Crystal record: Ga4Se3S3 (P1)

Ga4Se3S3 was modelled from Ga2Se3 (Cc) by replacing 50% of the Se by S in an ordered pattern.

We optimised the atoms and lattice with plane-wave PBE in GPAW. We then ran the hybrid HSE06@PBE (GPAW) on the result. For comparison we relaxed it with the machine-learned potential PET-MAD-S 1.6+D3(BJ).

Computing times, on virtual CPUs of a shared server
Method | k-points | One run
PBE (GPAW) | 5×5×4 | 1.9 min on 2 CPUs
GLLB-SC (GPAW) | 5×5×4 | 2.1 min on 2 CPUs
HSE06@PBE (GPAW) | 3×3×2 | 96 s on 2 CPUs
PET-MAD-S 1.6+D3(BJ) | n/a | under 1 s on 1 CPU
One run is the wall time to compute the 10-atom cell from scratch, at fixed geometry with those k-points, plus any analysis of its bands, orbitals and charges, which differs between methods.

The formation energy's elemental references include the S8 molecule.

The crystal is triclinic, P1 (No. 1), with a = 6.565 Å, b = 6.654 Å, c = 6.752 Å, α = 60.6°, β = 80.7°, γ = 71.1°. Its sites are Ga (0.508, 0.220, 0.505), (0.008, 0.721, 0.502), (0.505, 0.583, 0.826), (0.998, 0.411, 0.168); S (0.886, 0.433, 0.838), (0.390, 0.603, 0.499), (0.890, 0.103, 0.499); Se (0.395, 0.247, 0.157), (0.356, 0.954, 0.834), (0.859, 0.785, 0.171).

Property | Method and value
Band gap (eV) | PBE gives 1.15, HSE06@PBE gives 2.02
Formation energy (eV/atom) | PBE gives −0.622, PET-MAD-S 1.6+D3(BJ) gives −0.793
Volume per atom (Å³) | PBE gives 24.31, PET-MAD-S 1.6+D3(BJ) gives 22.76
Bulk modulus (GPa) | PET-MAD-S 1.6+D3(BJ) gives 41
Harmonic-mean electron mass (m_e) | PBE gives 0.180

In PBE the gap is direct; the valence edge is mainly Se p.

At 0 K, PET-MAD-S 1.6+D3(BJ) finds no imaginary vibration in a supercell of 80 atoms. Its PBE energy of mixing from Ga2Se3 and Ga2S3 in the Cc structure is +8 meV/atom.